Crystal record: Ca3Ag2 (Immm)

The starting structure is a calculated one from the Alexandria database (agm003286699).

Method
Our DFT code relaxed the cell in PBEsol, with our DFT code's soft PAW datasets, plane waves to 420 eV, Gaussian smearing of 0.1 eV. A copy was also relaxed with the hybrid HSE06 (our DFT code).

Computing times, on virtual CPUs of a shared AMD EPYC server
Method | k-points | One run
PBEsol (our DFT code) | 10×10×10 | 60 s on 1 CPU
r2SCAN (our DFT code) | 10×10×10 | 1.9 min on 1 CPU
MS0 (VASP) | 10×10×10 | not given
HSE06 (our DFT code) | 8×8×8 | 57 s on 8 CPUs
HISS (our DFT code) | 8×8×8 | 56 s on 8 CPUs
One run is the wall time to compute the 5-atom cell from scratch, at fixed geometry with those k-points, plus any analysis of its bands, orbitals and charges, which differs between methods.

The plasma energy is the unscreened one, from the bands' slopes on the Fermi surface, which was sampled on a fine grid of its own, and not on the k-mesh. It is not the plasmon's energy, which is shifted by transitions between bands. Among metals that have been measured, Drude fits to optical data mostly come within 10% of such values for simple and noble metals. They are up to about 40% lower for transition metals and their compounds, and lower still for strongly correlated ones. The mean over directions is a root mean square. The product ρλ of resistivity and mean free path follows from the Fermi surface alone, which was sampled on a fine grid of its own, and not on the k-mesh. It assumes one mean free path λ for all electrons, and gives neither ρ nor λ by itself. The smaller it is, the less resistivity a thin film's or wire's surfaces add. As a guide to real films it is rough: among metals that have been measured, fits to resistivity against thickness match it for some, and are larger for most, at times tenfold. The mean over directions is a harmonic one. HSE06 tends to make a metal's bands too wide and its moments too large, so a GGA is often nearer to measurement.

Structure
data_Ca3Ag2
_symmetry_space_group_name_H-M 'Immm'
_symmetry_Int_Tables_number 71
_cell_length_a 4.611
_cell_length_b 6.698
_cell_length_c 9.062
_cell_angle_alpha 90
_cell_angle_beta 90
_cell_angle_gamma 90
loop_
_atom_site_label
_atom_site_fract_x
_atom_site_fract_y
_atom_site_fract_z
Ca1 0 0 0
Ca2 0 0.5 0.2004
Ag1 0 0.2047 0.5

Properties
Method | Formation energy (eV/atom) | Volume per atom (Å³) | Drude plasma energy (mean over directions), in eV | Resistivity times mean free path, ρλ (mean over directions), in 10⁻¹⁶ Ω m²
PBEsol | −0.230 | 27.99 | 4.51 | 14.0
HSE06 | −0.208 | 30.37 | n/a | n/a

It has no band gap in PBEsol. It has none in HSE06 or HISS either.

Stability
At 0 K, PBEsol finds an imaginary vibration in a supercell of 320 atoms, which may only come from too few k-points, though HSE06 finds no imaginary vibration at the zone centre.